Crystal record: Zr5Se6Te4 (P-3m1)

This crystal was modelled from Pt5Se6Te4 (P-3m1; itself made from PtSe2 by substitution) by replacing Pt by Zr.

Method
We optimised the atoms and lattice with plane-wave r2SCAN+rVV10, keeping the symmetry. We then ran the hybrid HSE06 and the hybrid HISS on the result. For comparison we relaxed it with rVV10.

Computing times, on virtual CPUs of a shared Intel Xeon server
Method | k-points | One run
r2SCAN+rVV10 | 9×9×1 | 51 s on 2 CPUs
rVV10 | 9×9×1 | 42 s on 1 CPU
r2SCAN | 9×9×1 | 1.9 min on 2 CPUs
HSE06 | 9×9×1 | 86 s on 8 CPUs
HISS | 9×9×1 | 98 s on 8 CPUs
One run is the wall time to compute the 15-atom cell from scratch, at fixed geometry with those k-points, plus any analysis of its bands, orbitals and charges, which differs between methods.

The cell's proportions changed by 26% as it relaxed. HSE06 tends to make a metal's bands too wide and its moments too large, so a GGA is often nearer to measurement. HISS tends to make a metal's bands too wide and its moments too large, so a GGA is often nearer to measurement. HISS is a doubly range-separated hybrid on PBE, with exact exchange only at middle range. The density of states is a broadened average over interpolated bands, and can be 20% or more from the value at the Fermi level itself.

Structure
data_Zr5Se6Te4
_symmetry_space_group_name_H-M 'P-3m1'
_symmetry_Int_Tables_number 164
_cell_length_a 3.858
_cell_length_b 3.858
_cell_length_c 32.217
_cell_angle_alpha 90
_cell_angle_beta 90
_cell_angle_gamma 120
loop_
_atom_site_label
_atom_site_fract_x
_atom_site_fract_y
_atom_site_fract_z
Se1 0.3333 0.6667 0.1553
Se2 0.6667 0.3333 0.2499
Se3 0.3333 0.6667 0.3455
Te1 0.6667 0.3333 0.0511
Te2 0.6667 0.3333 0.4431
Zr1 0 0 0.2976
Zr2 0 0 0.1092
Zr3 0 0 0.5

Stability
At 0 K, rVV10 finds no imaginary vibration at the zone centre.

Properties
Formation energy (eV/atom): r2SCAN+rVV10 gives −1.360, rVV10 gives −1.119
Volume per atom (Å³): r2SCAN+rVV10 gives 27.69, rVV10 gives 28.12
Bulk modulus (GPa): r2SCAN+rVV10 gives 31, rVV10 gives 32
Density of states within 0.4 eV of E_F (states/eV per atom): r2SCAN+rVV10 gives 0.23, HSE06 gives 0.18, rVV10 gives 0.30, HISS gives 0.14
Shear modulus (GPa): r2SCAN+rVV10 gives 21, rVV10 gives 20
Highest phonon at Γ (cm⁻¹): rVV10 gives 236

It has no band gap in r2SCAN+rVV10, and the states at the Fermi level are mainly Zr d. It has none in HSE06 or HISS either.